Relaxed structures: GaAlO3

In GaAlO3, a fraction x of the Ga atoms was replaced by In. Every composition used one cell of 10 atoms with 2 of these sites, and the atoms and the lattice relaxed.

GaAlO3 (R32), relaxed in r2SCAN+D4 (our DFT code):
{"group": "R32", "cell": {"a": 4.864, "c": 13.173}, "sites": [["Al", "6c", 0, 0, 0.1029], ["Ga", "6c", 0, 0, 0.3956], ["O", "9d", 0, 0.7055, 0], ["O", "9e", 0, 0.3166, 0.5]]}

GaAlO3 (R32), relaxed in RPBE (SIESTA):
{"group": "R32", "cell": {"a": 4.993, "c": 13.417}, "sites": [["Al", "6c", 0, 0, 0.1039], ["Ga", "6c", 0, 0, 0.3942], ["O", "9d", 0, 0.7089, 0], ["O", "9e", 0, 0.3185, 0.5]]}

InGaAl2O6 (R3), relaxed in PBEsol (VASP):
{"group": "R3", "cell": {"a": 5.035, "c": 13.425}, "sites": [["Al", "3a", 0, 0, 0.105], ["Al", "3a", 0, 0, 0.8982], ["Ga", "3a", 0, 0, 0.6012], ["In", "3a", 0, 0, 0.3869], ["O", "9b", 0.0112, 0.3378, 0.1703], ["O", "9b", 0.0694, 0.6998, 0.6659]]}

InGaAl2O6 (R3), relaxed in r2SCAN+D4 (our DFT code):
{"group": "R3", "cell": {"a": 5.009, "c": 13.371}, "sites": [["Al", "3a", 0, 0, 0.1049], ["Al", "3a", 0, 0, 0.8986], ["Ga", "3a", 0, 0, 0.6009], ["In", "3a", 0, 0, 0.3868], ["O", "9b", 0.0111, 0.3375, 0.1704], ["O", "9b", 0.0691, 0.7006, 0.6659]]}

InGaAl2O6 (R3), relaxed in RPBE (SIESTA):
{"group": "R3", "cell": {"a": 5.141, "c": 13.634}, "sites": [["Al", "3a", 0, 0, 0.1062], ["Al", "3a", 0, 0, 0.898], ["Ga", "3a", 0, 0, 0.6018], ["In", "3a", 0, 0, 0.3852], ["O", "9b", 0.009, 0.3354, 0.1704], ["O", "9b", 0.0715, 0.6999, 0.6659]]}

InAlO3 (R32), relaxed in PBEsol (VASP):
{"group": "R32", "cell": {"a": 5.192, "c": 13.609}, "sites": [["Al", "6c", 0, 0, 0.1031], ["In", "6c", 0, 0, 0.3924], ["O", "9d", 0, 0.7301, 0], ["O", "9e", 0, 0.3375, 0.5]]}
